InB2N3 (P63/mcm)

InB2N3 was derived from AlB2N3 (P63/mcm; itself made from BN by substitution) by replacing Al by In.

The geometry is from rev-vdW-DF2 (VASP, 520 eV cutoff) under symmetry constraints. Single-point runs followed with the hybrid HSE06 (VASP) and r2SCAN+rVV10 (VASP).

Computing times, on virtual CPUs of a shared server
Method | k-points | One run
rev-vdW-DF2 (VASP) | 7×7×4 | 3 min on 1 CPU
r2SCAN+rVV10 (VASP) | 7×7×4 | 4 min on 2 CPUs
HSE06 (VASP) | 4×4×2 | 7.8 min on 4 CPUs
One run is the wall time to compute the 12-atom cell from scratch, at fixed geometry with those k-points, plus any analysis of its bands, orbitals and charges, which differs between methods.

Property | Method and value
Band gap (eV) | rev-vdW-DF2 gives 2.32, HSE06 gives 3.52, r2SCAN+rVV10 gives 2.65
Formation energy (eV/atom) | rev-vdW-DF2 gives −0.573
Volume per atom (Å³) | rev-vdW-DF2 gives 12.19
Harmonic-mean electron mass (m_e) | rev-vdW-DF2 gives 0.870, r2SCAN+rVV10 gives 0.814
Harmonic-mean hole mass (m_e) | rev-vdW-DF2 gives 1.07, r2SCAN+rVV10 gives 1.09
Highest TO phonon at Γ (cm⁻¹) | rev-vdW-DF2 gives 1138

In rev-vdW-DF2 the gap is direct; the valence edge is mainly N p. Local-orbital LDA in the program CP2K disagrees on the harmonic-mean electron mass, giving 0.326 m_e.

At 0 K, rev-vdW-DF2 finds a vibration that is very soft or unstable.

data_InB2N3
_symmetry_space_group_name_H-M 'P63/mcm'
_symmetry_Int_Tables_number 193
_cell_length_a 4.895
_cell_length_b 4.895
_cell_length_c 7.046
_cell_angle_alpha 90
_cell_angle_beta 90
_cell_angle_gamma 120
loop_
_atom_site_label
_atom_site_fract_x
_atom_site_fract_y
_atom_site_fract_z
B1 0.3333 0.6667 0.25
N1 0 0.5851 0.25
In1 0 0 0.25

In has 3 N at 2.03 Å; B has 3 N at 1.47 Å.